Relaxed structures: V4Se7S

In V4Se7S, the spins of the V atoms were started parallel, alternating in sign from one plane of V to the next, or absent. Indices refer to the conventional cell of the ordered crystal (P3m1). The atoms, the lattice and the sizes of the moments relaxed in each state.

V4Se7S (P3m1), spins ferromagnetic, relaxed in r2SCAN+D3(BJ):
{"group": "P3m1", "cell": {"a": 6.793, "c": 5.961}, "sites": [["S", "1c", "2/3", "1/3", 0.7502], ["Se", "1a", 0, 0, 0.2293], ["Se", "3d", 0.003, 0.5015, 0.2616], ["Se", "3d", 0.1647, 0.3293, 0.7497], ["V", "1b", "1/3", "2/3", 0.9862], ["V", "3d", 0.3635, 0.1818, 0.0001]]}

V4Se7S (P3m1), spins ferromagnetic, relaxed in rVV10:
{"group": "P3m1", "cell": {"a": 6.864, "c": 6.03}, "sites": [["S", "1c", "2/3", "1/3", 0.7492], ["Se", "1b", "1/3", "2/3", 0.2315], ["Se", "3d", 0.1685, 0.337, 0.7473], ["Se", "3d", 0.3301, 0.1651, 0.2638], ["V", "1a", 0, 0, 0.9858], ["V", "3d", 0.5158, 0.0317, 0.0001]]}

V4Se7S (P3m1), spins alternating (0001) planes, relaxed in r2SCAN+D3(BJ):
{"group": "P3m1", "cell": {"a": 6.78, "c": 6.011}, "sites": [["S", "1b", "1/3", "2/3", 0.7519], ["Se", "1c", "2/3", "1/3", 0.2289], ["Se", "3d", 0.1651, 0.3301, 0.2598], ["Se", "3d", 0.3372, 0.1686, 0.7511], ["V", "1a", 0, 0, 0.9868], ["V", "3d", 0.0296, 0.5148, 0.9999]]}

V4Se7S (P3m1), spins alternating (0001) planes, relaxed in rVV10:
{"group": "P3m1", "cell": {"a": 6.858, "c": 6.045}, "sites": [["S", "1b", "1/3", "2/3", 0.2509], ["Se", "1c", "2/3", "1/3", 0.7695], ["Se", "3d", 0.1649, 0.3299, 0.7366], ["Se", "3d", 0.3369, 0.1685, 0.252], ["V", "1a", 0, 0, 0.0145], ["V", "3d", 0.0321, 0.516, 0.9997]]}

V4Se7S (P3m1), no spin, relaxed in r2SCAN+D3(BJ):
{"group": "P3m1", "cell": {"a": 6.611, "c": 6.147}, "sites": [["S", "1b", "1/3", "2/3", 0.7708], ["Se", "1a", 0, 0, 0.2458], ["Se", "3d", 0.3327, 0.1664, 0.7451], ["Se", "3d", 0.5002, 0.0004, 0.2534], ["V", "1c", "2/3", "1/3", 0.9979], ["V", "3d", 0.1708, 0.3416, 0.9966]]}

V4Se7S (P3m1), no spin, relaxed in rVV10:
{"group": "P3m1", "cell": {"a": 6.725, "c": 6.197}, "sites": [["S", "1a", 0, 0, 0.2309], ["Se", "1c", "2/3", "1/3", 0.7527], ["Se", "3d", 0.1669, 0.3338, 0.7436], ["Se", "3d", 0.5004, 0.0008, 0.2574], ["V", "1b", "1/3", "2/3", 0.0023], ["V", "3d", 0.3236, 0.1618, 0.0037]]}
